Crystal record: CaBiSbF8 (Cm)

This crystal was built from MgSb2F8 (C2/m) by replacing 50% of the Sb by Bi in an ordered pattern, then replacing Mg by Ca.

The geometry is from r2SCAN+D3(BJ) (our DFT code, 500 eV cutoff) under symmetry constraints. Single-point runs followed with the hybrid HSE06+D3(BJ) (VASP).

Computing times, on virtual CPUs of a shared AMD EPYC server
Method | k-points | One run
r2SCAN+D3(BJ) (our DFT code) | 4×4×6 | 73 s on 1 CPU
LAK (VASP) | 4×4×6 | not given
TM (VASP) | 4×4×6 | not given
DD-RSH-CAM (VASP) | 3×3×3 | not given
HSE06+D3(BJ) (VASP) | 3×3×3 | not given
HSE06+BSE (VASP) | 5×5×6 | not given
One run is the wall time to compute the 11-atom cell from scratch, at fixed geometry with those k-points, plus any analysis of its bands, orbitals and charges, which differs between methods. One run of DD-RSH-CAM (VASP) leaves out the run for its permittivity. The time of a method with +BSE in its name includes its semilocal bands and screening, but not the run whose gap it borrows.

Spin-orbit coupling is left out of the properties listed below, though the crystal holds Bi and Sb.

Monoclinic, Cm (No. 8), with a = 10.916 Å, b = 7.314 Å, c = 4.371 Å, β = 109.6°
F 2a (0.8968, 0, 0.357), 2a (0.1797, 0, 0.826), 2a (0.6040, 0, 0.757), 2a (0.4409, 0, 0.093), 4b (0.3265, 0.285, 0.766), 4b (0.1234, 0.201, 0.266)
Ca 2a (0.9869, 0, 0.943)
Bi 2a (0.6775, 0, 0.324)
Sb 2a (0.3146, 0, 0.634)

At 0 K, r2SCAN+D3(BJ) finds no imaginary vibration at the zone centre, though the machine-learned potential PET-MAD-S 1.6+D3(BJ) finds it unstable, with imaginary vibration in a supercell of 22 atoms (down to 40i cm⁻¹).

Property | Method and value
Band gap (eV) | r2SCAN+D3(BJ) gives 5.18, HSE06+D3(BJ) gives 6.01
Formation energy (eV/atom) | r2SCAN+D3(BJ) gives −2.987
Volume per atom (Å³) | r2SCAN+D3(BJ) gives 14.95

In r2SCAN+D3(BJ) the gap is indirect; the valence edge is mainly F p; the conduction edge is mainly Sb p and Bi p. The hybrid DD-RSH-CAM in the program VASP disagrees on the band gap, giving 8.21 eV. Local-orbital LDA in the program SIESTA disagrees on the volume per atom, giving 13.80 Å³. The hybrid HSE06+D3(BJ) in our DFT code has no result, as it relaxes the crystal to another structure. Excitons were added by the Bethe-Salpeter equation (HSE06+BSE, in VASP), on PBEsol bands moved rigidly to the gap of HSE06+D3(BJ). In tests, such excitons' binding energies lay up to 35% above those of published calculations. The ions are held still. In a polar crystal their screening weakens the real binding, at times severalfold if it is well under 1 eV. The equation's k-mesh and limited bands can put its refractive index 5% off, or 10% near the absorption edge. HSE06's gap is often 1 to 3 eV too narrow in a wide-gap crystal, and about 1 eV in a thin film, which puts the excitons too low by as much, and an index up to 15% too high. In HSE06+BSE, the lowest direct exciton's binding energy is 1.33 eV, the lowest bright exciton's energy is 4.88 eV and the mean refractive index at 589 nm is 1.82. The binding energy counts from the smallest direct gap, and that exciton is bright.